Computed properties of Co2Ge3O8 (C2/m)

The starting structure is a calculated one from the Alexandria database (agm005644808).

How was it computed?
The geometry is from HSE06 (our DFT code, 420 eV cutoff) under symmetry constraints. Values from r2SCAN (our DFT code) and the machine-learned potential PET-OMat-S follow a separate relaxation.

Computing times, on virtual CPUs of a shared AMD EPYC server
Method | k-points | One run
HSE06 (our DFT code) | 6×6×6 | 95 s on 8 CPUs
r2SCAN (our DFT code) | 6×6×6 | 1.7 min on 2 CPUs
r2SCAN+rVV10 (our DFT code) | 6×6×6 | 89 s on 1 CPU
HSE12s (our DFT code) | 3×3×3 | 3.3 min on 1 CPU
PET-OMat-S | n/a | under 1 s on 1 CPU
PBEsol+DMFT (w2dynamics) | 8×8×8 | not given
One run is the wall time to compute the 13-atom cell from scratch, at fixed geometry with those k-points, plus any analysis of its bands, orbitals and charges, which differs between methods. Semilocal runs correct the energies, forces and stresses of HSE12s (our DFT code) for a coarse k-mesh, and a single run's time leaves them out. DMFT's k-points and times are for primitive cells, which can have fewer atoms, and one run covers its bands and all the iterations of its loop.

Bulk Co2Ge3O8 was computed with parallel spins. At its relaxed geometry under PBEsol, the lower of two antiparallel starts ends within 15 meV per magnetic atom, so the true order is left open.

What does the calculation predict?
Property | HSE06 | r2SCAN | PET-OMat-S
Band gap (eV) | 3.62 | 1.60 | n/a
Formation energy (eV/atom) | −1.648 | −1.572 | n/a
Spin moment per atom (μB) | 0.46 | 0.46 | n/a
Volume per atom (Å³) | 10.43 | 10.39 | 10.86
Bulk modulus (GPa) | n/a | n/a | 145

In Quantum ESPRESSO, PBEsol gives a band gap of 0.02 eV (while in our DFT code it gives 0.17 eV). Local-orbital LDA in the program CP2K disagrees on the band gap, giving 0.00 eV. PBEsol in our DFT code disagrees on the band gap, giving 0.17 eV. Dynamical mean-field theory (PBEsol+DMFT in w2dynamics; U = 8.1 eV and J = 0.88 eV on Co d; a static U of 8 eV on O p) describes the paramagnet at 600 K. Such results depend on U and J. The paramagnet is an insulator, but the Monte Carlo doesn't settle the size of its gap. It has unscreened d moments of up to 2.9 μB.

What is known of its stability?
At 0 K, PBEsol in our DFT code finds almost no stiffness against one strain.

Where are the atoms?
data_Co2Ge3O8
_symmetry_space_group_name_H-M 'C2/m'
_symmetry_Int_Tables_number 12
_cell_length_a 9.841
_cell_length_b 5.721
_cell_length_c 4.899
_cell_angle_alpha 90
_cell_angle_beta 100.51
_cell_angle_gamma 90
loop_
_atom_site_label
_atom_site_fract_x
_atom_site_fract_y
_atom_site_fract_z
O1 0.0977 0 0.3624
O2 0.6033 0 0.3925
O3 0.3871 0.2755 0.1386
Co1 0.7059 0 0.0814
Ge1 0 0 0
Ge2 0 0.2578 0.5